Relaxed structures: GaAs

Films of GaAs with (0001) faces were cut to different thicknesses. Each has the bulk's composition, and bare surfaces. The in-plane lattice was held at the bulk's, and all atoms relaxed.

GaAs (R-3m), relaxed in rSCAN (GPAW):
{"group": "R-3m", "cell": {"a": 4.02, "c": 19.934}, "sites": [["As", "6c", 0, 0, 0.0613], ["Ga", "6c", 0, 0, 0.4381]]}

The (0001) surface of GaAs (R-3m), 6.7 Å film, relaxed in r2SCAN (VASP) (doubtful):
4
Lattice="4.0096 0 0 -2.0048 3.4724 0 0 0 17.1818" pbc="T T F"
Ga 0 2.315 5.922
As 2.005 1.157 6.433
As 2.005 1.157 10.748
Ga 0 0 11.26

The (0001) surface of GaAs (R-3m), 6.7 Å film, relaxed in PBEsol (GPAW):
4
Lattice="4.0239 0 0 -2.0119 3.4848 0 0 0 17.1818" pbc="T T F"
Ga 0 2.323 5.974
As 2.012 1.162 6.564
As 2.012 1.162 10.618
Ga 0 0 11.208

The (0001) surface of GaAs (R-3m), 13.3 Å film, relaxed in r2SCAN (VASP) (doubtful):
8
Lattice="4.0096 0 0 -2.0048 3.4724 0 0 0 23.8331" pbc="T T F"
Ga 0 2.315 6.392
As 2.005 1.157 7.169
As 2.005 1.157 9.841
Ga 0 0 10.656
Ga 0 0 13.177
As 0 2.315 13.992
As 0 2.315 16.664
Ga 2.005 1.157 17.441

The (0001) surface of GaAs (R-3m), 13.3 Å film, relaxed in PBEsol (GPAW):
8
Lattice="4.0239 0 0 -2.0119 3.4848 0 0 0 23.8331" pbc="T T F"
Ga 0 2.323 6.407
As 2.012 1.162 7.211
As 2.012 1.162 9.834
Ga 0 0 10.659
Ga 0 0 13.174
As 0 2.323 13.999
As 0 2.323 16.622
Ga 2.012 1.162 17.426

The (0001) surface of GaAs (R-3m), 13.3 Å film, relaxed in rSCAN (GPAW):
8
Lattice="4.0198 0 0 -2.0099 3.4813 0 0 0 23.8331" pbc="T T F"
Ga 0 2.321 6.394
As 2.01 1.16 7.179
As 2.01 1.16 9.837
Ga 0 0 10.657
Ga 0 0 13.176
As 0 2.321 13.997
As 0 2.321 16.654
Ga 2.01 1.16 17.439

The (0001) surface of GaAs (R-3m), 20.0 Å film, relaxed in r2SCAN (VASP):
12
Lattice="4.0096 0 0 -2.0048 3.4724 0 0 0 30.4845" pbc="T T F"
Ga 0 2.315 6.444
As 2.005 1.157 7.273
As 2.005 1.157 9.826
Ga 0 0 10.674
Ga 0 0 13.153
As 0 2.315 14.006
As 0 2.315 16.478
Ga 2.005 1.157 17.332
Ga 2.005 1.157 19.811
As 0 0 20.659
As 0 0 23.211
Ga 0 2.315 24.041

The (0001) surface of GaAs (R-3m), 20.0 Å film, relaxed in PBEsol (GPAW):
12
Lattice="4.0239 0 0 -2.0119 3.4848 0 0 0 30.4845" pbc="T T F"
Ga 0 2.323 6.425
As 2.012 1.162 7.27
As 2.012 1.162 9.811
Ga 0 0 10.664
Ga 0 0 13.147
As 0 2.323 14.005
As 0 2.323 16.479
Ga 2.012 1.162 17.337
Ga 2.012 1.162 19.821
As 0 0 20.674
As 0 0 23.215
Ga 0 2.323 24.06
